Relaxed structures from a DFT study of Nb on Ga's site in ZnInGaO4 (R3m); ordered model

They can include metastable forms, forms that only their symmetry keeps from distorting, and reference structures, such as a clean host or a free molecule. Many lattices were held, and may come from another functional.

A supercell with the defect (8 Ga, 9 In, 1 Nb, 36 O and 9 Zn atoms, charge +2), relaxed in r2SCAN:
63
Lattice="-4.9757 -8.6182 0 -9.9514 0 0 3.3171 -3.8303 -8.603" pbc="T T T"
Zn -9.948 -9.566 -8.598
Zn -6.622 -9.569 -8.598
Zn -6.642 -3.834 -8.592
Zn -3.307 -3.832 -8.597
O -8.29 -10.532 -8.051
O -3.31 -7.656 -8.068
O -4.953 -10.528 -8.009
O -1.679 -10.518 -8.019
O -6.619 -7.644 -8.01
O -0.018 -7.643 -8.021
O -4.973 -4.813 -8.019
O -1.652 -4.813 -8.021
O 1.652 -4.792 -8.039
Ga -11.564 -10.567 -6.069
Ga -5.024 -10.57 -6.057
Ga -8.29 -10.533 -6.078
O -9.943 -9.58 -6.092
O -6.641 -9.582 -6.095
O -3.319 -9.55 -6.075
Ga -9.901 -7.683 -6.065
Ga -6.689 -7.687 -6.057
Nb -3.316 -7.662 -6.082
O -8.295 -6.704 -6.073
O -4.953 -6.72 -6.075
O -1.681 -6.718 -6.079
Ga -8.297 -4.792 -6.079
Ga -4.98 -4.733 -6.069
Ga -1.65 -4.736 -6.065
O -6.639 -3.835 -6.089
O -3.314 -3.824 -6.092
O 0 -3.835 -6.074
O -6.602 -7.655 -4.127
O -3.312 -7.659 -4.105
O -9.991 -7.644 -4.13
O -8.297 -4.792 -4.134
O -4.969 -4.827 -4.142
O -1.663 -4.833 -4.13
O -6.664 -1.892 -4.142
O -3.312 -1.914 -4.128
O 0.023 -1.893 -4.127
In -9.949 -9.57 -3.072
In -8.298 -6.703 -3.069
In -9.952 -3.837 -3.069
In -6.637 -3.833 -3.094
In -3.31 -3.834 -3.072
In -13.268 -9.598 -2.972
In -6.635 -9.578 -3.038
In -4.993 -6.694 -2.973
In -11.583 -6.69 -2.936
O -11.606 -8.629 -1.969
O -8.297 -8.607 -1.995
O -4.968 -8.615 -1.965
O -9.921 -5.73 -1.962
O -6.649 -5.729 -2.002
O -3.323 -5.739 -1.97
O -8.285 -2.897 -2.002
O -4.984 -2.879 -2.036
O -1.649 -2.884 -1.995
Zn -6.643 -5.809 -0.079
Zn -8.353 -2.847 -0.079
Zn -4.908 -2.834 -0.11
Zn -8.289 -8.616 -0.024
Zn -1.655 -2.87 -0.025

A supercell with the defect (24 Ga, 25 In, 1 Nb, 100 O and 25 Zn atoms, charge +2), relaxed in r2SCAN:
175
Lattice="-8.2929 -4.7879 8.603 0 9.5758 8.603 -8.2929 4.7879 -8.603" pbc="T T T"
Ga -9.947 3.833 -6.086
Ga -6.638 3.833 -6.086
O -8.293 4.788 -6.082
Ga -8.293 6.699 -6.086
O -9.955 3.828 -4.129
O -6.63 3.828 -4.129
O -8.293 6.708 -4.129
In -9.958 1.914 -3.069
In -6.628 1.914 -3.069
In -11.614 4.783 -3.069
In -8.293 4.788 -3.095
In -4.971 4.783 -3.069
In -9.949 7.667 -3.069
In -6.637 7.667 -3.069
In -13.271 1.914 -3.04
In -3.314 1.914 -3.04
In -8.293 10.536 -3.04
O -11.6 2.879 -1.977
O -8.293 2.877 -2.013
O -4.985 2.878 -1.977
O -9.948 5.744 -2.013
O -6.637 5.744 -2.013
O -8.293 8.607 -1.977
Zn -8.293 2.794 -0.094
Zn -10.02 5.785 -0.094
Zn -6.565 5.786 -0.094
Zn -11.613 2.871 -0.015
Zn -4.972 2.871 -0.015
Zn -8.293 8.622 -0.016
O -8.293 4.788 0.54
O -13.262 1.919 0.557
O -9.931 1.93 0.593
O -6.654 1.93 0.593
O -3.324 1.919 0.557
O -11.587 4.798 0.593
O -4.999 4.798 0.593
O -9.948 7.636 0.593
O -6.637 7.636 0.593
O -8.293 10.526 0.557
Ga -11.623 -0.967 2.528
Ga -8.293 -0.967 2.533
Ga -4.962 -0.967 2.528
O -13.272 -0.002 2.516
O -9.959 -0.018 2.521
O -6.626 -0.018 2.521
O -3.313 -0.002 2.516
Ga -13.29 1.903 2.524
Ga -10.011 1.863 2.546
Ga -6.575 1.863 2.546
Ga -3.295 1.903 2.524
O -14.931 2.871 2.516
O -11.624 2.865 2.523
O -8.293 2.897 2.534
O -4.961 2.865 2.523
O -1.654 2.871 2.516
Ga -14.942 4.781 2.528
Ga -11.685 4.763 2.546
Nb -8.293 4.788 2.527
Ga -4.901 4.763 2.546
Ga -1.644 4.781 2.528
O -13.288 5.748 2.521
O -9.93 5.733 2.534
O -6.655 5.733 2.534
O -3.297 5.748 2.521
Ga -13.277 7.666 2.533
Ga -9.967 7.738 2.546
Ga -6.618 7.738 2.546
Ga -3.308 7.666 2.533
O -11.621 8.634 2.521
O -8.293 8.635 2.523
O -4.964 8.634 2.521
Ga -11.611 10.55 2.528
Ga -4.974 10.55 2.528
Ga -8.293 10.558 2.524
O -9.951 11.496 2.516
O -6.634 11.496 2.516
O -11.609 -0.961 4.482
O -8.293 -0.956 4.481
O -4.976 -0.961 4.481
O -13.263 1.919 4.479
O -9.922 1.933 4.48
O -6.663 1.933 4.48
O -3.323 1.919 4.479
O -14.93 4.79 4.482
O -11.58 4.804 4.48
O -8.293 4.788 4.503
O -5.005 4.804 4.48
O -1.655 4.79 4.482
O -9.95 7.627 4.48
O -6.635 7.627 4.48
O -13.267 7.66 4.481
O -3.319 7.66 4.481
O -11.613 10.535 4.482
O -8.293 10.527 4.479
O -4.972 10.535 4.482
In -8.293 -2.878 5.554
In -9.953 -0.014 5.559
In -6.633 -0.014 5.559
In -11.614 2.87 5.558
In -4.971 2.87 5.558
In -13.281 5.751 5.559
In -3.304 5.751 5.559
In -14.931 8.621 5.554
In -11.621 8.626 5.559
In -8.293 8.623 5.558
In -4.964 8.626 5.559
In -1.654 8.621 5.554
In -8.293 2.839 5.657
In -9.98 5.762 5.657
In -6.605 5.762 5.657
O -9.951 -1.92 6.618
O -6.634 -1.92 6.618
O -8.293 0.93 6.637
O -11.609 0.958 6.616
O -4.976 0.958 6.616
O -13.268 3.831 6.616
O -9.953 3.829 6.633
O -6.632 3.829 6.633
O -3.318 3.831 6.616
O -14.931 6.706 6.618
O -11.634 6.717 6.637
O -8.293 6.706 6.632
O -4.951 6.717 6.637
O -1.655 6.706 6.618
O -13.272 9.578 6.618
O -9.951 9.575 6.616
O -6.634 9.575 6.616
O -3.313 9.578 6.618
Zn -9.949 -1.922 8.587
Zn -6.636 -1.922 8.587
Zn -8.293 0.941 8.616
Zn -11.599 0.956 8.588
Zn -4.986 0.957 8.588
Zn -13.264 3.84 8.588
Zn -9.958 3.827 8.626
Zn -6.628 3.827 8.626
Zn -3.321 3.84 8.588
Zn -14.932 6.709 8.587
Zn -11.624 6.712 8.616
Zn -8.293 6.711 8.626
Zn -4.961 6.712 8.616
Zn -1.653 6.709 8.587
Zn -13.276 9.578 8.587
Zn -9.957 9.568 8.588
Zn -6.628 9.568 8.588
Zn -3.309 9.578 8.587
O -8.293 -2.876 9.155
O -9.961 -0.009 9.16
O -6.625 -0.009 9.16
O -11.625 2.864 9.164
O -8.293 2.865 9.151
O -4.961 2.864 9.164
O -13.281 5.742 9.16
O -9.958 5.75 9.151
O -6.627 5.75 9.151
O -3.304 5.742 9.16
O -14.93 8.62 9.155
O -11.613 8.631 9.16
O -8.293 8.635 9.164
O -4.972 8.631 9.16
O -1.655 8.62 9.155
O -8.293 0.957 11.103
Ga -8.293 2.872 11.131
O -9.95 3.831 11.099
O -6.636 3.832 11.099
Ga -9.952 5.746 11.131
Ga -6.633 5.746 11.131
O -11.611 6.704 11.103
O -8.293 6.701 11.099
O -4.974 6.704 11.102
O -8.293 2.871 13.079
O -9.953 5.747 13.078
O -6.632 5.747 13.078
O -8.293 4.788 15.216
Zn -8.293 4.788 17.185

A supercell with the defect (8 Ga, 9 In, 1 Nb, 36 O and 9 Zn atoms, charge +2), relaxed in HSE06:
63
Lattice="-4.9688 -8.6062 0 -9.9376 0 0 3.3125 -3.825 -8.6122" pbc="T T T"
Zn 3.305 -3.828 -8.606
O -3.307 -7.646 -8.056
O -8.28 -10.516 -8.049
O -4.949 -10.512 -8.006
O -1.677 -10.503 -8.015
O -6.61 -7.635 -8.006
O -0.018 -7.633 -8.018
O -4.967 -4.805 -8.015
O -1.652 -4.804 -8.018
O 1.651 -4.784 -8.036
Ga -11.545 -10.553 -6.068
Ga -5.021 -10.556 -6.058
Ga -8.279 -10.518 -6.077
O -9.928 -9.566 -6.087
O -6.635 -9.569 -6.088
O -3.315 -9.526 -6.074
Ga -9.885 -7.673 -6.066
Ga -6.683 -7.678 -6.058
Nb -3.312 -7.65 -6.081
O -8.284 -6.694 -6.072
O -4.938 -6.715 -6.075
O -1.687 -6.712 -6.078
Ga -8.286 -4.784 -6.078
Ga -4.973 -4.722 -6.068
Ga -1.65 -4.725 -6.066
O -6.629 -3.828 -6.084
O -3.311 -3.816 -6.087
O -0.001 -3.828 -6.072
O -9.975 -7.633 -4.131
O -6.594 -7.642 -4.128
O -3.308 -7.648 -4.116
O -8.285 -4.783 -4.133
O -4.963 -4.818 -4.143
O -1.66 -4.822 -4.132
O -6.653 -1.889 -4.143
O -3.308 -1.91 -4.125
O 0.022 -1.89 -4.128
In -9.935 -9.555 -3.076
In -8.286 -6.692 -3.074
In -9.938 -3.83 -3.074
In -6.627 -3.826 -3.097
In -3.305 -3.827 -3.076
In -13.249 -9.584 -2.983
In -6.625 -9.563 -3.045
In -4.987 -6.683 -2.983
In -11.566 -6.678 -2.949
O -11.592 -8.613 -1.985
O -8.284 -8.593 -2.005
O -4.959 -8.601 -1.979
O -9.909 -5.721 -1.975
O -6.638 -5.721 -2.01
O -3.318 -5.732 -1.985
O -8.273 -2.888 -2.01
O -4.977 -2.873 -2.043
O -1.646 -2.878 -2.005
Zn -6.634 -5.8 -0.079
Zn -8.34 -2.843 -0.079
Zn -4.906 -2.831 -0.108
Zn -8.278 -8.604 -0.025
Zn -9.928 -5.731 0.001
Zn -3.31 -5.729 0
Zn -1.654 -2.865 -0.026
Zn -6.618 0 0

A supercell with the defect (8 Ga, 9 In, 1 Nb, 36 O and 9 Zn atoms, charge +2), relaxed in PBEsol:
63
Lattice="-4.9748 -8.6167 0 -9.9497 0 0 3.3166 -3.8296 -8.5971" pbc="T T T"
Zn -6.621 -9.565 -8.59
Zn 0.002 -9.563 -8.589
Zn -6.641 -3.833 -8.584
Zn -3.308 -3.831 -8.588
O -3.31 -7.654 -8.063
O -8.289 -10.528 -8.047
O -4.952 -10.524 -8.003
O -1.681 -10.514 -8.013
O -6.616 -7.641 -8.004
O -0.02 -7.639 -8.015
O -4.973 -4.813 -8.013
O -1.652 -4.813 -8.015
O 1.651 -4.79 -8.033
Ga -11.561 -10.564 -6.062
Ga -5.025 -10.567 -6.051
Ga -8.289 -10.53 -6.072
O -9.94 -9.578 -6.088
O -6.642 -9.58 -6.091
O -3.32 -9.545 -6.066
Ga -9.9 -7.681 -6.059
Ga -6.688 -7.686 -6.051
Nb -3.316 -7.66 -6.074
O -8.294 -6.703 -6.068
O -4.95 -6.721 -6.067
O -1.684 -6.718 -6.07
Ga -8.296 -4.79 -6.073
Ga -4.979 -4.731 -6.062
Ga -1.651 -4.734 -6.059
O -6.637 -3.833 -6.083
O -3.314 -3.821 -6.088
O -0.001 -3.833 -6.069
O -6.601 -7.652 -4.119
O -3.311 -7.656 -4.099
O -9.99 -7.641 -4.123
O -8.296 -4.79 -4.128
O -4.967 -4.826 -4.136
O -1.663 -4.832 -4.123
O -6.663 -1.889 -4.136
O -3.311 -1.912 -4.12
O 0.022 -1.891 -4.119
In -9.948 -9.567 -3.066
In -8.296 -6.701 -3.064
In -9.951 -3.835 -3.064
In -6.635 -3.831 -3.091
In -3.309 -3.832 -3.066
In -13.266 -9.593 -2.968
In -6.634 -9.575 -3.031
In -4.991 -6.692 -2.969
In -11.582 -6.687 -2.931
O -11.604 -8.627 -1.965
O -8.296 -8.604 -1.989
O -4.967 -8.612 -1.96
O -9.919 -5.727 -1.958
O -6.648 -5.726 -2
O -3.323 -5.735 -1.965
O -8.283 -2.895 -2
O -4.983 -2.877 -2.033
O -1.649 -2.882 -1.99
Zn -6.642 -5.802 -0.078
Zn -8.347 -2.849 -0.078
Zn -4.914 -2.836 -0.107
Zn -8.288 -8.614 -0.021
Zn -1.655 -2.869 -0.022
